Relaxed structures: La3FeO6

The amount of N in La3FeO6 was varied, by putting it in place of one O atom (site 3 of 4) in cells of 40 and 20 atoms. In each cell the atoms and the lattice relaxed.

La3FeO6 (Cmc21), spin-polarized, relaxed in PBEsol (VASP):
{"group": "Cmc2_1", "cell": {"a": 9.314, "b": 11.722, "c": 5.648}, "sites": [["Fe", "4a", 0, 0.3087, 0.4999], ["La", "4a", 0, 0.1056, 0.9259], ["La", "8b", 0.1933, 0.3931, 0.9641], ["O", "4a", 0, 0.2851, 0.1706], ["O", "4a", 0, 0.456, 0.6352], ["O", "8b", 0.1525, 0.2398, 0.668], ["O", "8b", 0.1592, 0.0112, 0.1971]]}

N substituting for O (site 3 of 4) in La3FeO6 (Cmc21), 4.17% N, spin-polarized, relaxed in PBEsol (VASP):
40
Lattice="-9.3342 0 0 4.6671 -5.8415 5.635 4.6671 5.8684 5.6627" pbc="T T T"
O -7.858 0.146 1.704
O -1.476 0.146 1.704
O -4.667 0.52 2.071
Fe -4.667 2.248 2.83
La -6.477 -1.25 3.033
La -2.857 -1.25 3.033
La 0 1.253 3.239
O -1.474 -0.105 4.531
O 1.474 -0.105 4.531
O 0 -3.317 4.682
O -3.245 -3.03 4.689
O 3.245 -3.03 4.689
O -4.667 2.483 4.697
O -1.419 2.831 4.7
O 1.419 2.831 4.7
N -4.667 -0.657 4.91
Fe -4.667 -2.24 5.619
Fe 0 3.634 5.658
La -1.798 -4.593 5.844
La 1.798 -4.593 5.844
La -2.845 1.276 5.864
La 2.845 1.276 5.864
La 0 -1.22 6.06
La 4.667 4.636 6.081
O -1.477 0.151 7.362
O 1.477 0.151 7.362
O -1.426 -2.79 7.521
O 1.426 -2.79 7.521
O 4.667 -2.456 7.47
O 3.247 3.065 7.526
O 6.087 3.065 7.526
O 0 3.352 7.514
O 4.667 0.538 7.74
Fe 4.667 2.265 8.484
La 2.866 -1.222 8.668
La 6.468 -1.222 8.668
La 0 1.256 8.889
O 1.49 -0.103 10.183
O 7.844 -0.103 10.183
O 4.667 -0.476 10.546

N substituting for O (site 3 of 4) in La3FeO6 (Cmc21), 8.33% N, spin-polarized, relaxed in PBEsol (VASP):
20
Lattice="0 0.0275 5.6495 4.6778 -5.8502 -0.0285 4.6778 5.8502 0.0285" pbc="T T T"
La 2.857 1.259 0.222
La 6.499 1.259 0.222
La 4.678 4.623 0.44
O 1.471 0.152 1.706
O 7.885 0.152 1.706
O 4.678 -2.464 1.812
O 3.253 3.054 1.888
O 6.103 3.054 1.888
O 4.678 0.529 2.102
Fe 4.678 2.258 2.841
La 2.867 -1.231 3.027
La 6.488 -1.231 3.027
La 4.678 -4.593 3.208
O 1.481 -0.09 4.531
O 7.875 -0.09 4.531
O 3.258 -3.007 4.674
O 6.097 -3.007 4.674
O 4.678 2.505 4.709
N 4.678 -0.631 4.918
Fe 4.678 -2.22 5.615
